Dy6Fe6As12P5 (I-43m)

The starting structure is that of Ce6Ni6P17 (I-43m), with Ce replaced by Dy, Ni replaced by Fe, and the P on one of its sites replaced by As.

VASP relaxed the atoms and the lattice in PBE, with PBE PAW potentials (P, Fe_pv, As, Dy_3), a 520 eV cutoff, Gaussian smearing of 0.1 eV and 4×4×4 k-points along the computed cell's own vectors. The spins are collinear and spin–orbit coupling is left out, so no moment has an orbital part. An atom's moment is the part within a sphere round it, so the atoms' moments needn't add up to the cell's. In a test, such moments on V to Ni lay typically 0.2 to 0.4 μB from measured ordered moments. In a test, a search of spin orders like the one below ended with antiparallel spins for three in four known antiferromagnets, and with parallel ones for seven in eight ferromagnets.

Computing times, on virtual CPUs of a shared Intel Xeon server
Method | k-points | Work | Runs | Total CPU time
PBE (VASP) | 4×4×4 | 1 cell of 29 atoms, relaxed | 5 | 7.8 h
A total includes any relaxation, mostly from another method's geometry, and further runs for band edges, spin states, other properties or references, whose cells and meshes can differ.

A machine-learned potential finds that the relaxed structure, once disturbed, distorts and gains about 36 meV per atom or more. The 4f electrons of Dy are frozen in the core, as in Dy³⁺, so no computed moment includes theirs. By Hund's rules the free ion has 10 μB, from spin and orbit together, and a crystal's field can lower that. The PBE formation energy is against the pure elements, each relaxed by the same method, and has no fitted corrections. In a test on known compounds, such values lay typically 0.05 eV per atom from measured enthalpies, and over 0.18 in one case of ten. It doesn't show whether the crystal is stable against other compounds.

Net spin moment of the 29-atom cell, without the 4f electrons of Dy: PBE gives 10.26 μB
Formation energy: PBE gives −0.470 eV/atom
Volume: PBE gives 19.07 Å³ per atom

In PBE the state given has parallel spins, and no gap or one of under 0.1 eV. Its spins started with sizes of 3 μB on Fe. The crystal was first relaxed from a start with parallel spins, and two other patterns of signs were then tried at that geometry. The first state is the one given. The nearest other had antiparallel spins that don't cancel, with a net moment of 6.31 μB for this cell, and lay 3 meV per atom of Fe above it. So small a difference leaves the true order open. The relaxation kept the symmetry of the atoms and their starting spins. Any distortions of under 0.02 Å were then averaged out.

The crystal is cubic (I-43m). Its 29-atom cell in extended XYZ format, in Å:
29
Lattice="-5.1709 5.1709 5.1709 5.1709 -5.1709 5.1709 5.1709 5.1709 -5.1709" pbc="T T T"
P -2.042 2.042 2.042
P 2.042 -2.042 2.042
P 2.042 2.042 -2.042
P 3.129 3.129 3.129
P 0 0 0
Fe 2.585 0 5.171
Fe 0 2.585 5.171
Fe 5.171 0 2.585
Fe 5.171 2.585 0
Fe 2.585 5.171 0
Fe 0 5.171 2.585
As -2.161 2.161 4.442
As 5.899 2.161 2.161
As -2.161 4.442 2.161
As 2.161 -2.161 4.442
As 4.442 -2.161 2.161
As 2.161 5.899 2.161
As 2.161 2.161 5.899
As 4.442 2.161 -2.161
As 2.161 4.442 -2.161
As 3.01 3.01 0.729
As 0.729 3.01 3.01
As 3.01 0.729 3.01
Dy 7.468 0 0
Dy 0 2.874 0
Dy 0 0 2.874
Dy 2.874 0 0
Dy 0 7.468 0
Dy 0 0 7.468

Spin moments in μB, without the 4f electrons of Dy, in the same order of atoms:
PBE: −0.02 −0.02 −0.02 −0.02 0.01 1.82 1.82 1.82 1.82 1.82 1.82 −0.01 −0.01 −0.01 −0.01 −0.01 −0.01 −0.01 −0.01 −0.01 −0.01 −0.01 −0.01 −0.07 −0.07 −0.07 −0.07 −0.07 −0.07